Relaxed structures: Pt4Pd6LiCu

In Pt4Pd6LiCu, every Cu atom was replaced by Ni, Zn, Ag or Au. Each began in the structure of Pt4Pd6LiCu, and the atoms and the lattice relaxed within its symmetry.

Pt4Pd6LiCu (I4/mmm), relaxed in r2SCAN (our DFT code):
{"group": "I4/mmm", "cell": {"a": 3.919, "c": 22.51}, "sites": [["Cu", "2a", 0, 0, 0], ["Li", "2b", 0, 0, 0.5], ["Pd", "4d", 0, 0.5, 0.25], ["Pd", "8g", 0, 0.5, 0.0754], ["Pt", "4e", 0, 0, 0.1633], ["Pt", "4e", 0, 0, 0.3362]]}

Pt4Pd6LiCu (I4/mmm), relaxed in BEEF-vdW (VASP):
{"group": "I4/mmm", "cell": {"a": 3.982, "c": 22.934}, "sites": [["Cu", "2a", 0, 0, 0], ["Li", "2b", 0, 0, 0.5], ["Pd", "4d", 0, 0.5, 0.25], ["Pd", "8g", 0, 0.5, 0.0758], ["Pt", "4e", 0, 0, 0.1634], ["Pt", "4e", 0, 0, 0.336]]}

Pt4Pd6LiCu (I4/mmm), relaxed in r2SCAN+rVV10 (our DFT code):
{"group": "I4/mmm", "cell": {"a": 3.902, "c": 22.399}, "sites": [["Cu", "2a", 0, 0, 0], ["Li", "2b", 0, 0, 0.5], ["Pd", "4d", 0, 0.5, 0.25], ["Pd", "8g", 0, 0.5, 0.0752], ["Pt", "4e", 0, 0, 0.1632], ["Pt", "4e", 0, 0, 0.3363]]}

Pt4Pd6LiCu (I4/mmm), relaxed in HSE06 (our DFT code):
{"group": "I4/mmm", "cell": {"a": 3.916, "c": 22.564}, "sites": [["Cu", "2a", 0, 0, 0], ["Li", "2b", 0, 0, 0.5], ["Pd", "4d", 0, 0.5, 0.25], ["Pd", "8g", 0, 0.5, 0.0766], ["Pt", "4e", 0, 0, 0.1644], ["Pt", "4e", 0, 0, 0.3351]]}

Pt4Pd6LiNi (I4/mmm), spin-polarized, relaxed in PBEsol (our DFT code) (doubtful: two programs disagree under PBEsol):
{"group": "I4/mmm", "cell": {"a": 3.88, "c": 22.351}, "sites": [["Li", "2b", 0, 0, 0.5], ["Ni", "2a", 0, 0, 0], ["Pd", "4d", 0, 0.5, 0.25], ["Pd", "8g", 0, 0.5, 0.0741], ["Pt", "4e", 0, 0, 0.1623], ["Pt", "4e", 0, 0, 0.3369]]}

Pt4Pd6LiNi (I4/mmm), spin-polarized, relaxed in BEEF-vdW (VASP):
{"group": "I4/mmm", "cell": {"a": 3.968, "c": 22.934}, "sites": [["Li", "2b", 0, 0, 0.5], ["Ni", "2a", 0, 0, 0], ["Pd", "4d", 0, 0.5, 0.25], ["Pd", "8g", 0, 0.5, 0.0738], ["Pt", "4e", 0, 0, 0.1623], ["Pt", "4e", 0, 0, 0.3369]]}

Pt4Pd6LiNi (I4/mmm), spin-polarized, relaxed in r2SCAN+rVV10 (our DFT code):
{"group": "I4/mmm", "cell": {"a": 3.887, "c": 22.498}, "sites": [["Li", "2b", 0, 0, 0.5], ["Ni", "2a", 0, 0, 0], ["Pd", "4d", 0, 0.5, 0.25], ["Pd", "8g", 0, 0.5, 0.0736], ["Pt", "4e", 0, 0, 0.1625], ["Pt", "4e", 0, 0, 0.337]]}

Pt4Pd6LiZn (I4/mmm), relaxed in PBEsol (our DFT code):
{"group": "I4/mmm", "cell": {"a": 3.897, "c": 22.467}, "sites": [["Li", "2b", 0, 0, 0.5], ["Pd", "4d", 0, 0.5, 0.25], ["Pd", "8g", 0, 0.5, 0.0758], ["Pt", "4e", 0, 0, 0.1639], ["Pt", "4e", 0, 0, 0.336], ["Zn", "2a", 0, 0, 0]]}

Pt4Pd6LiZn (I4/mmm), relaxed in BEEF-vdW (VASP):
{"group": "I4/mmm", "cell": {"a": 3.995, "c": 22.907}, "sites": [["Li", "2b", 0, 0, 0.5], ["Pd", "4d", 0, 0.5, 0.25], ["Pd", "8g", 0, 0.5, 0.0753], ["Pt", "4e", 0, 0, 0.1638], ["Pt", "4e", 0, 0, 0.336], ["Zn", "2a", 0, 0, 0]]}

Pt4Pd6LiZn (I4/mmm), relaxed in r2SCAN+rVV10 (our DFT code):
{"group": "I4/mmm", "cell": {"a": 3.91, "c": 22.458}, "sites": [["Li", "2b", 0, 0, 0.5], ["Pd", "4d", 0, 0.5, 0.25], ["Pd", "8g", 0, 0.5, 0.075], ["Pt", "4e", 0, 0, 0.1637], ["Pt", "4e", 0, 0, 0.3362], ["Zn", "2a", 0, 0, 0]]}

Pt4Pd6LiAg (I4/mmm), relaxed in PBEsol (our DFT code):
{"group": "I4/mmm", "cell": {"a": 3.88, "c": 23.435}, "sites": [["Ag", "2a", 0, 0, 0], ["Li", "2b", 0, 0, 0.5], ["Pd", "4d", 0, 0.5, 0.25], ["Pd", "8g", 0, 0.5, 0.0836], ["Pt", "4e", 0, 0, 0.1669], ["Pt", "4e", 0, 0, 0.3327]]}

Pt4Pd6LiAg (I4/mmm), relaxed in BEEF-vdW (VASP):
{"group": "I4/mmm", "cell": {"a": 3.963, "c": 24.165}, "sites": [["Ag", "2a", 0, 0, 0], ["Li", "2b", 0, 0, 0.5], ["Pd", "4d", 0, 0.5, 0.25], ["Pd", "8g", 0, 0.5, 0.0839], ["Pt", "4e", 0, 0, 0.1673], ["Pt", "4e", 0, 0, 0.3323]]}

Pt4Pd6LiAg (I4/mmm), relaxed in r2SCAN+rVV10 (our DFT code):
{"group": "I4/mmm", "cell": {"a": 3.888, "c": 23.531}, "sites": [["Ag", "2a", 0, 0, 0], ["Li", "2b", 0, 0, 0.5], ["Pd", "4d", 0, 0.5, 0.25], ["Pd", "8g", 0, 0.5, 0.0833], ["Pt", "4e", 0, 0, 0.167], ["Pt", "4e", 0, 0, 0.3326]]}

Pt4Pd6LiAu (I4/mmm), relaxed in BEEF-vdW (VASP):
{"group": "I4/mmm", "cell": {"a": 3.964, "c": 24.12}, "sites": [["Au", "2a", 0, 0, 0], ["Li", "2b", 0, 0, 0.5], ["Pd", "4d", 0, 0.5, 0.25], ["Pd", "8g", 0, 0.5, 0.0838], ["Pt", "4e", 0, 0, 0.167], ["Pt", "4e", 0, 0, 0.3322]]}

Pt4Pd6LiAu (I4/mmm), relaxed in r2SCAN+rVV10 (our DFT code):
{"group": "I4/mmm", "cell": {"a": 3.891, "c": 23.488}, "sites": [["Au", "2a", 0, 0, 0], ["Li", "2b", 0, 0, 0.5], ["Pd", "4d", 0, 0.5, 0.25], ["Pd", "8g", 0, 0.5, 0.0832], ["Pt", "4e", 0, 0, 0.1667], ["Pt", "4e", 0, 0, 0.3326]]}

Pt4Pd6LiAu (I4/mmm), relaxed in HSE06 (our DFT code):
{"group": "I4/mmm", "cell": {"a": 3.909, "c": 23.51}, "sites": [["Au", "2a", 0, 0, 0], ["Li", "2b", 0, 0, 0.5], ["Pd", "4d", 0, 0.5, 0.25], ["Pd", "8g", 0, 0.5, 0.0839], ["Pt", "4e", 0, 0, 0.1674], ["Pt", "4e", 0, 0, 0.3316]]}
